Relaxed structures: HfSiO4

In HfSiO4, a fraction x of the Si atoms was replaced by Ge. Every composition used one cell of 12 atoms with 2 of these sites, and the atoms and the lattice relaxed.

HfSiO4 (Cmmm), relaxed in PBE (VASP):
{"group": "Cmmm", "cell": {"a": 6.372, "b": 6.563, "c": 2.971}, "sites": [["Hf", "2a", 0, 0, 0], ["O", "4h", 0.2205, 0, 0.5], ["O", "4i", 0, 0.3213, 0], ["Si", "2c", 0, 0.5, 0.5]]}

Hf2SiGeO8 (Immm), relaxed in PBE (VASP):
{"group": "Immm", "cell": {"a": 6.052, "b": 6.472, "c": 6.615}, "sites": [["Ge", "2d", 0, 0.5, 0], ["Hf", "4e", 0.2488, 0.5, 0.5], ["O", "4g", 0, 0.212, 0], ["O", "4h", 0, 0.284, 0.5], ["O", "8m", 0.234, 0, 0.3184], ["Si", "2c", 0, 0, 0.5]]}

HfGeO4 (Cmmm), relaxed in PBE (VASP):
{"group": "Cmmm", "cell": {"a": 6.564, "b": 6.7, "c": 3.073}, "sites": [["Ge", "2c", 0, 0.5, 0.5], ["Hf", "2a", 0, 0, 0], ["O", "4h", 0.2081, 0, 0.5], ["O", "4i", 0, 0.3151, 0]]}
